Relaxed structures: SiO2

One point defect at a time was put into SiO2: O vacancy; Si vacancy; Cu interstitial. The perfect cell has 27 atoms. Its lattice was held, and the atoms relaxed.

A neutral O vacancy in SiO2 (P3121), 27-atom cell, relaxed in PBEsol (VASP):
26
Lattice="4.9584 0 5.4527 -2.4792 4.2941 5.4527 -2.4792 -4.2941 5.4527" pbc="T T T"
Si -1.026 2.001 3.854
O 0.162 -1.765 4.689
O -2.139 2.482 4.953
Si 0.99 2.073 5.223
Si -1.248 -2.019 5.45
O -1.693 -0.62 6.135
O 3.378 -0.59 6.238
O 1.344 1.085 6.489
O -1.065 -3.151 6.598
Si 2.351 0.087 7.298
Si -2.524 0.026 7.372
O 1.405 -1.039 7.972
O -0.972 3.268 8.034
O -3.336 -1.104 8.192
O -1.468 0.708 8.388
O 3.267 0.762 8.467
Si 1.236 -2.311 8.956
Si -1.117 2.091 9.138
O -0.123 -2.073 9.807
O 2.549 -2.498 9.883
O 0.268 1.843 9.935
Si 1.351 2.284 11.06
O -1.83 -0.761 11.343
O 1.413 1.139 12.219
Si -2.55 -0.022 12.593
O -1.397 0.624 13.536

A neutral Si vacancy in SiO2 (P3121), 27-atom cell, spin-polarized, relaxed in PBEsol (VASP):
26
Lattice="4.9584 0 5.4527 -2.4792 4.2941 5.4527 -2.4792 -4.2941 5.4527" pbc="T T T"
Si -1.142 2.012 3.6
O 0.253 1.841 4.4
O 0.026 -2.057 4.653
O -1.939 -0.553 5.649
O 3.213 -0.672 6.017
O 1.422 1.129 6.675
O -0.91 -2.953 6.792
Si -2.64 -0.064 7.074
Si 2.415 -0.014 7.267
O -3.504 -1.142 7.902
O -1.077 3.251 8.041
O 1.552 -1.133 8.054
O -1.544 0.605 8.082
O 3.474 0.621 8.309
O 0.916 -3.635 8.6
Si -1.254 1.927 8.979
Si 1.381 -2.205 9.249
O 0.14 1.66 9.763
O 2.647 2.445 10.094
O 2.775 -2.428 10.163
O 0.255 -1.704 10.301
Si 1.225 2.22 10.83
Si -1.176 -2.004 10.999
O -1.649 -0.626 11.709
O 1.321 1.134 12.038
Si -2.534 0.072 12.87

A neutral Cu interstitial in SiO2 (P3121), 27-atom cell, spin-polarized, relaxed in PBEsol (VASP):
28
Lattice="4.9584 0 5.4527 -2.4792 4.2941 5.4527 -2.4792 -4.2941 5.4527" pbc="T T T"
Si -1.193 1.952 3.683
O 0.193 1.56 4.415
O 0.306 -1.588 4.717
Si -1.128 -1.971 5.375
O 3.141 -0.758 6.116
O -1.773 -0.652 6.07
O -0.908 -3.09 6.517
O 1.275 1.097 6.641
Si -2.753 -0.031 7.209
Si 2.275 -0.001 7.261
O -1.104 3.28 7.807
O -3.567 -1.138 8.044
O 1.346 -1.111 8.07
O -1.813 0.82 8.271
O 0.914 -3.718 8.385
O 3.28 0.611 8.372
Cu -0.582 -0.748 8.756
Si -1.223 2.183 8.973
Si 1.344 -2.367 9.171
O 2.905 -2.534 9.622
O 0.217 1.782 9.608
O 2.685 2.427 10.26
O 0.571 -2.222 10.623
Si -1.099 -2.095 10.828
Si 1.197 2.196 10.848
O -1.563 -0.681 11.528
O 1.181 0.989 11.94
Si -2.505 0.024 12.634
